Relaxed structures: Ge5Si7

In Ge5Si7, every Si atom was replaced by C or Sn. Each began in the structure of Ge5Si7, and the atoms and the lattice relaxed within its symmetry.

Ge5C7 (P3m1), unstable to distortion according to a learned potential, relaxed in PBE:
{"group": "P3m1", "cell": {"a": 2.951, "c": 18.561}, "sites": [["C", "1a", 0, 0, 0.236], ["C", "1a", 0, 0, 0.8928], ["C", "1a", 0, 0, 0.9746], ["C", "1c", "2/3", "1/3", 0.0058], ["C", "1c", "2/3", "1/3", 0.0869], ["C", "1c", "2/3", "1/3", 0.7812], ["C", "1c", "2/3", "1/3", 0.8614], ["Ge", "1a", 0, 0, 0.1327], ["Ge", "1a", 0, 0, 0.5938], ["Ge", "1a", 0, 0, 0.7308], ["Ge", "1c", "2/3", "1/3", 0.2831], ["Ge", "1c", "2/3", "1/3", 0.4208]]}

Ge5Sn7 (P3m1), relaxed in PBE:
{"group": "P3m1", "cell": {"a": 4.437, "c": 21.981}, "sites": [["Ge", "1a", 0, 0, 0.2015], ["Ge", "1a", 0, 0, 0.5127], ["Ge", "1a", 0, 0, 0.6278], ["Ge", "1c", "2/3", "1/3", 0.3643], ["Ge", "1c", "2/3", "1/3", 0.4793], ["Sn", "1a", 0, 0, 0.3247], ["Sn", "1a", 0, 0, 0.8499], ["Sn", "1a", 0, 0, 0.9799], ["Sn", "1c", "2/3", "1/3", 0.0311], ["Sn", "1c", "2/3", "1/3", 0.1624], ["Sn", "1c", "2/3", "1/3", 0.6677], ["Sn", "1c", "2/3", "1/3", 0.7987]]}
